Relaxed structures: SrGeV2O8

In SrGeV2O8, every Ge atom was replaced by Si, Ti, Sn or Pb. Each began in the structure of SrGeV2O8, and the atoms and the lattice relaxed within its symmetry.

SrGeV2O8 (P-3), relaxed in PBEsol (VASP):
{"group": "P-3", "cell": {"a": 5.316, "c": 6.728}, "sites": [["Ge", "1b", 0, 0, 0.5], ["O", "2d", "1/3", "2/3", 0.0114], ["O", "6g", 0.0959, 0.3126, 0.3282], ["Sr", "1a", 0, 0, 0], ["V", "2d", "1/3", "2/3", 0.2561]]}

SrSiV2O8 (P-3m1), relaxed in PBEsol (VASP) (doubtful: the cell's symmetry or starting geometry may have kept it from a lower structure):
{"group": "P-3m1", "cell": {"a": 5.296, "c": 6.57}, "sites": [["O", "2d", "1/3", "2/3", 0.009], ["O", "6i", 0.1534, 0.3069, 0.3372], ["Si", "1b", 0, 0, 0.5], ["Sr", "1a", 0, 0, 0], ["V", "2d", "1/3", "2/3", 0.2603]]}

SrTiV2O8 (P-3m1), relaxed in r2SCAN (VASP):
{"group": "P-3m1", "cell": {"a": 5.499, "c": 6.712}, "sites": [["O", "2d", "1/3", "2/3", 0.9978], ["O", "6i", 0.1599, 0.3198, 0.3209], ["Sr", "1a", 0, 0, 0], ["Ti", "1b", 0, 0, 0.5], ["V", "2d", "1/3", "2/3", 0.2431]]}

SrTiV2O8 (P-3m1), relaxed in PBEsol (VASP):
{"group": "P-3m1", "cell": {"a": 5.49, "c": 6.656}, "sites": [["O", "2d", "1/3", "2/3", 0.9942], ["O", "6i", 0.1597, 0.3194, 0.3199], ["Sr", "1a", 0, 0, 0], ["Ti", "1b", 0, 0, 0.5], ["V", "2d", "1/3", "2/3", 0.2413]]}

SrPbV2O8 (P-3), unstable to distortion according to a learned potential, relaxed in PBEsol (VASP):
{"group": "P-3", "cell": {"a": 5.63, "c": 7.011}, "sites": [["O", "2d", "1/3", "2/3", 0.9922], ["O", "6g", 0.1446, 0.3256, 0.2956], ["Pb", "1b", 0, 0, 0.5], ["Sr", "1a", 0, 0, 0], ["V", "2d", "1/3", "2/3", 0.2256]]}

SrTiV2O8 (P-3), held on the lattice of SrGeV2O8, relaxed in r2SCAN (VASP):
{"group": "P-3", "cell": {"a": 5.259, "c": 6.817}, "sites": [["O", "2d", "1/3", "2/3", 0.0082], ["O", "6g", 0.0728, 0.3182, 0.3244], ["Sr", "1a", 0, 0, 0], ["Ti", "1b", 0, 0, 0.5], ["V", "2d", "1/3", "2/3", 0.2502]]}

SrTiV2O8 (P-3), held on the lattice of SrGeV2O8, relaxed in PBEsol (VASP):
{"group": "P-3", "cell": {"a": 5.316, "c": 6.728}, "sites": [["O", "2d", "1/3", "2/3", 0.9989], ["O", "6g", 0.0928, 0.318, 0.3214], ["Sr", "1a", 0, 0, 0], ["Ti", "1b", 0, 0, 0.5], ["V", "2d", "1/3", "2/3", 0.244]]}
